Computed properties of Ir3PtCu2 (P4mm)

This crystal was built from Co3NiCu2 (P4mm; itself made from Co by substitution) by replacing Co by Ir, then replacing Ni by Pt.

Method
VASP relaxed the cell in r2SCAN, with PBE PAW potentials (Cu, Ir, Pt), a 500 eV cutoff, Gaussian smearing of 0.1 eV. A copy was also relaxed with the machine-learned potential SevenNet-l3i5 and BEEF-vdW (VASP).

Computing times, on virtual CPUs of a shared Intel Xeon server
Method | k-points | One run
r2SCAN (VASP) | 14×14×4 | not given
r2SCAN (GPAW) | 14×14×4 | 2.4 min on 8 CPUs
BEEF-vdW (VASP) | 14×14×4 | not given
TPSS (VASP) | 14×14×4 | not given
SevenNet-l3i5 | n/a | under 1 s on 1 CPU
One run is the wall time to compute the 6-atom cell from scratch, at fixed geometry with those k-points, plus any analysis of its bands, orbitals and charges, which differs between methods.

BEEF-vdW is a GGA with nonlocal correlation for dispersion forces, fitted with surface chemistry in mind. The density of states is a broadened average over interpolated bands, and can be 20% or more from the value at the Fermi level itself.

Structure
data_Ir3PtCu2
_symmetry_space_group_name_H-M 'P4mm'
_symmetry_Int_Tables_number 99
_cell_length_a 2.733
_cell_length_b 2.733
_cell_length_c 10.922
_cell_angle_alpha 90
_cell_angle_beta 90
_cell_angle_gamma 90
loop_
_atom_site_label
_atom_site_fract_x
_atom_site_fract_y
_atom_site_fract_z
Ir1 0 0 0.0177
Ir2 0.5 0.5 0.4874
Ir3 0 0 0.6551
Pt1 0.5 0.5 0.8384
Cu1 0.5 0.5 0.1786
Cu2 0 0 0.3228

Properties
Method | Formation energy (eV/atom) | Volume per atom (Å³) | Bulk modulus (GPa) | Density of states at E_F (states/eV per atom)
r2SCAN | 0.086 | 13.60 | n/a | 0.99
SevenNet-l3i5 | 0.096 | 14.07 | 176 | n/a
BEEF-vdW | 0.091 | 14.12 | n/a | 1.09

It has no band gap in r2SCAN, and the states at the Fermi level are mainly Ir d.

Stability
At 0 K, SevenNet-l3i5 finds no imaginary vibration in a supercell of 24 atoms. In r2SCAN it is unstable against its elements.